Relaxed structures: WAlO4

Films of WAlO4 with (110) faces were cut to different thicknesses. Each has the bulk's composition, and bare surfaces. The in-plane lattice was held at the bulk's, and all atoms relaxed.

The (110) surface of WAlO4 (C2/m), 4.8 Å film, relaxed in HSE06:
12
Lattice="4.5526 -0.0041 0 -0.1832 5.3662 0 0 0 16.8994" pbc="T T F"
O 1.223 1.998 6.56
O 0.859 4.635 6.574
W 0.25 0.72 7.378
Al 1.975 3.449 7.355
O 3.453 2.305 7.833
O 3.078 4.928 7.843
O 1.097 0.723 9.067
O 1.288 3.466 9.057
W 4.3 2.308 9.522
Al 2.392 4.946 9.544
O 3.327 1.03 10.34
O 3.508 3.76 10.325

The (110) surface of WAlO4 (C2/m), 4.8 Å film, relaxed in PBEsol:
12
Lattice="4.5635 -0.0001 0 -0.179 5.3792 0 0 0 16.8994" pbc="T T F"
O 1.246 1.987 6.555
O 0.865 4.63 6.559
W 0.256 0.707 7.375
Al 1.989 3.446 7.353
O 3.474 2.311 7.82
O 3.09 4.939 7.839
O 1.089 0.729 9.079
O 1.294 3.479 9.061
W 4.307 2.333 9.524
Al 2.396 4.973 9.546
O 3.317 1.053 10.345
O 3.52 3.788 10.34

The (110) surface of WAlO4 (C2/m), 4.8 Å film, relaxed in r2SCAN:
12
Lattice="4.5603 -0.0024 0 -0.1816 5.3764 0 0 0 16.8994" pbc="T T F"
O 1.247 1.989 6.561
O 0.863 4.625 6.563
W 0.257 0.707 7.37
Al 1.99 3.447 7.354
O 3.469 2.317 7.825
O 3.083 4.937 7.845
O 1.09 0.719 9.074
O 1.294 3.475 9.054
W 4.302 2.329 9.53
Al 2.387 4.965 9.546
O 3.312 1.047 10.339
O 3.514 3.787 10.337

The (110) surface of WAlO4 (C2/m), 4.8 Å film, relaxed in r2SCAN+rVV10:
12
Lattice="4.5504 -0.0007 0 -0.1792 5.3656 0 0 0 16.8994" pbc="T T F"
O 1.253 1.979 6.561
O 0.858 4.609 6.56
W 0.257 0.703 7.37
Al 1.99 3.44 7.352
O 3.466 2.314 7.823
O 3.075 4.93 7.847
O 1.084 0.717 9.077
O 1.296 3.467 9.052
W 4.293 2.328 9.53
Al 2.381 4.957 9.548
O 3.297 1.052 10.338
O 3.513 3.788 10.34

The (110) surface of WAlO4 (C2/m), 9.7 Å film, relaxed in HSE06:
24
Lattice="4.5526 -0.0041 0 -0.1832 5.3662 0 0 0 21.7432" pbc="T T F"
O 1.239 1.985 6.572
O 0.868 4.642 6.585
Al 2.04 3.455 7.337
W 0.216 0.722 7.37
O 3.501 2.341 7.84
O 3.081 4.95 7.923
O 1.096 0.654 9.022
O 1.331 3.417 9.006
W -0.058 2.213 9.541
Al 2.295 4.873 9.702
O 3.237 1.092 10.379
O 3.627 3.786 10.378
O 0.92 2.275 11.365
O 1.31 4.969 11.364
Al 2.252 1.188 12.041
W 0.052 3.852 12.202
O 3.635 0.041 12.721
O 3.216 2.643 12.737
O 1.466 1.111 13.82
O 1.046 3.72 13.903
Al 2.507 2.606 14.406
W 4.331 5.339 14.373
O 3.679 1.418 15.158
O 3.308 4.075 15.171

The (110) surface of WAlO4 (C2/m), 9.7 Å film, relaxed in PBEsol:
24
Lattice="4.5635 -0.0001 0 -0.179 5.3792 0 0 0 21.7432" pbc="T T F"
O 1.259 1.981 6.563
O 0.876 4.641 6.572
Al 2.053 3.457 7.327
W 0.217 0.718 7.363
O 3.516 2.353 7.835
O 3.094 4.963 7.919
O 1.1 0.655 9.027
O 1.341 3.426 9.008
W -0.052 2.222 9.541
Al 2.306 4.892 9.696
O 3.244 1.101 10.383
O 3.641 3.802 10.376
O 0.922 2.278 11.367
O 1.319 4.978 11.36
Al 2.257 1.187 12.047
W 0.052 3.858 12.202
O 3.642 0.045 12.717
O 3.222 2.653 12.736
O 1.469 1.117 13.825
O 1.047 3.726 13.908
Al 2.51 2.622 14.416
W 4.347 5.362 14.38
O 3.687 1.438 15.171
O 3.304 4.098 15.181

The (110) surface of WAlO4 (C2/m), 9.7 Å film, relaxed in r2SCAN:
24
Lattice="4.5603 -0.0024 0 -0.1816 5.3764 0 0 0 21.7432" pbc="T T F"
O 1.255 1.982 6.566
O 0.875 4.636 6.574
Al 2.051 3.457 7.33
W 0.217 0.715 7.359
O 3.508 2.356 7.832
O 3.087 4.959 7.922
O 1.099 0.649 9.023
O 1.338 3.424 9.003
W -0.057 2.219 9.538
Al 2.297 4.885 9.7
O 3.239 1.096 10.38
O 3.632 3.799 10.375
O 0.925 2.275 11.368
O 1.318 4.978 11.363
Al 2.26 1.188 12.044
W 0.054 3.857 12.205
O 3.64 0.048 12.72
O 3.219 2.65 12.74
O 1.47 1.115 13.821
O 1.049 3.718 13.911
Al 2.506 2.617 14.413
W 4.34 5.359 14.384
O 3.682 1.437 15.169
O 3.302 4.091 15.177

The (110) surface of WAlO4 (C2/m), 9.7 Å film, relaxed in r2SCAN+rVV10:
24
Lattice="4.5504 -0.0007 0 -0.1792 5.3656 0 0 0 21.7432" pbc="T T F"
O 1.259 1.974 6.569
O 0.872 4.621 6.575
Al 2.051 3.448 7.332
W 0.218 0.711 7.362
O 3.504 2.351 7.833
O 3.081 4.95 7.926
O 1.097 0.643 9.028
O 1.339 3.415 9.005
W -0.054 2.213 9.54
Al 2.294 4.876 9.702
O 3.231 1.096 10.381
O 3.626 3.795 10.376
O 0.924 2.269 11.367
O 1.318 4.967 11.362
Al 2.255 1.188 12.042
W 0.053 3.851 12.203
O 3.632 0.054 12.715
O 3.21 2.649 12.738
O 1.469 1.114 13.817
O 1.046 3.712 13.91
Al 2.499 2.616 14.411
W 4.332 5.352 14.381
O 3.678 1.443 15.168
O 3.29 4.089 15.175

The (110) surface of WAlO4 (C2/m), 14.5 Å film, relaxed in HSE06:
36
Lattice="4.5526 -0.0041 0 -0.1832 5.3662 0 0 0 26.587" pbc="T T F"
O 1.238 1.985 6.579
O 0.869 4.644 6.588
Al 2.042 3.457 7.342
W 0.213 0.722 7.374
O 3.5 2.34 7.845
O 3.081 4.949 7.933
O 1.094 0.653 9.026
O 1.323 3.422 9.007
W -0.05 2.208 9.545
Al 2.28 4.872 9.719
O 3.237 1.096 10.379
O 3.613 3.782 10.394
O 0.922 2.281 11.359
O 1.315 4.963 11.373
Al 2.294 1.188 12.043
W 0.01 3.852 12.196
O 3.682 0.059 12.74
O 3.223 2.65 12.82
O 1.505 1.077 13.767
O 1.045 3.667 13.847
W -0.018 5.245 14.391
Al 2.434 2.539 14.544
O 3.806 1.446 15.228
O 3.23 4.13 15.214
O 1.491 2.631 16.208
O 0.932 5.311 16.193
Al 2.264 4.221 16.868
W 0.225 1.523 17.042
O 3.405 0.304 17.58
O 3.634 3.074 17.561
O 1.227 1.387 18.742
O 1.463 4.143 18.654
Al 2.686 0.27 19.245
W -0.038 3.009 19.213
O 3.489 1.741 20.008
O 3.676 4.449 19.999

The (110) surface of WAlO4 (C2/m), 14.5 Å film, relaxed in PBEsol:
36
Lattice="4.5635 -0.0001 0 -0.179 5.3792 0 0 0 26.587" pbc="T T F"
O 1.261 1.984 6.566
O 0.879 4.646 6.57
Al 2.056 3.463 7.327
W 0.217 0.72 7.363
O 3.517 2.356 7.836
O 3.096 4.966 7.925
O 1.1 0.657 9.027
O 1.335 3.435 9.004
W -0.044 2.221 9.541
Al 2.293 4.894 9.708
O 3.245 1.107 10.377
O 3.627 3.8 10.386
O 0.928 2.284 11.357
O 1.325 4.974 11.366
Al 2.303 1.19 12.041
W 0.013 3.86 12.19
O 3.687 0.066 12.737
O 3.231 2.659 12.817
O 1.511 1.081 13.77
O 1.055 3.674 13.85
W -0.013 5.259 14.397
Al 2.44 2.55 14.546
O 3.814 1.456 15.23
O 3.238 4.145 15.221
O 1.497 2.632 16.21
O 0.936 5.319 16.201
Al 2.27 4.225 16.879
W 0.222 1.519 17.046
O 3.407 0.305 17.583
O 3.642 3.082 17.56
O 1.467 4.153 18.662
O 1.225 1.384 18.751
W -0.038 3.02 19.224
Al 2.686 0.277 19.26
O 3.481 1.756 20.021
O 3.684 4.473 20.017

The (110) surface of WAlO4 (C2/m), 14.5 Å film, relaxed in r2SCAN:
36
Lattice="4.5603 -0.0024 0 -0.1816 5.3764 0 0 0 26.587" pbc="T T F"
O 1.255 1.982 6.568
O 0.877 4.637 6.572
Al 2.053 3.458 7.33
W 0.216 0.713 7.358
O 3.508 2.353 7.832
O 3.088 4.958 7.928
O 1.098 0.647 9.023
O 1.331 3.428 8.999
W -0.048 2.212 9.537
Al 2.284 4.884 9.711
O 3.24 1.099 10.374
O 3.618 3.794 10.385
O 0.93 2.279 11.358
O 1.323 4.971 11.367
Al 2.301 1.188 12.04
W 0.012 3.856 12.192
O 3.684 0.065 12.736
O 3.227 2.654 12.819
O 1.51 1.081 13.768
O 1.053 3.67 13.851
W -0.017 5.258 14.395
Al 2.436 2.548 14.547
O 3.807 1.457 15.229
O 3.233 4.14 15.22
O 1.497 2.636 16.213
O 0.937 5.318 16.202
Al 2.271 4.228 16.876
W 0.225 1.525 17.05
O 3.406 0.308 17.588
O 3.638 3.088 17.564
O 1.467 4.154 18.659
O 1.229 1.382 18.755
W -0.039 3.024 19.229
Al 2.684 0.278 19.257
O 3.481 1.754 20.019
O 3.678 4.475 20.015

The (110) surface of WAlO4 (C2/m), 14.5 Å film, relaxed in r2SCAN+rVV10:
36
Lattice="4.5504 -0.0007 0 -0.1792 5.3656 0 0 0 26.587" pbc="T T F"
O 1.26 1.971 6.575
O 0.875 4.619 6.578
Al 2.053 3.447 7.336
W 0.216 0.708 7.365
O 3.505 2.348 7.837
O 3.083 4.946 7.936
O 1.098 0.639 9.031
O 1.334 3.417 9.006
W -0.045 2.205 9.543
Al 2.283 4.872 9.717
O 3.233 1.097 10.379
O 3.613 3.787 10.389
O 0.929 2.271 11.361
O 1.323 4.959 11.37
Al 2.297 1.186 12.042
W 0.013 3.848 12.194
O 3.675 0.069 12.734
O 3.22 2.65 12.819
O 1.508 1.08 13.768
O 1.054 3.661 13.853
W -0.015 5.248 14.393
Al 2.431 2.544 14.545
O 3.799 1.459 15.226
O 3.225 4.136 15.217
O 1.495 2.633 16.208
O 0.936 5.308 16.198
Al 2.266 4.223 16.87
W 0.222 1.526 17.044
O 3.395 0.313 17.581
O 3.63 3.09 17.556
O 1.466 4.149 18.651
O 1.223 1.382 18.75
W -0.039 3.023 19.222
Al 2.675 0.283 19.251
O 3.468 1.759 20.012
O 3.674 4.477 20.009
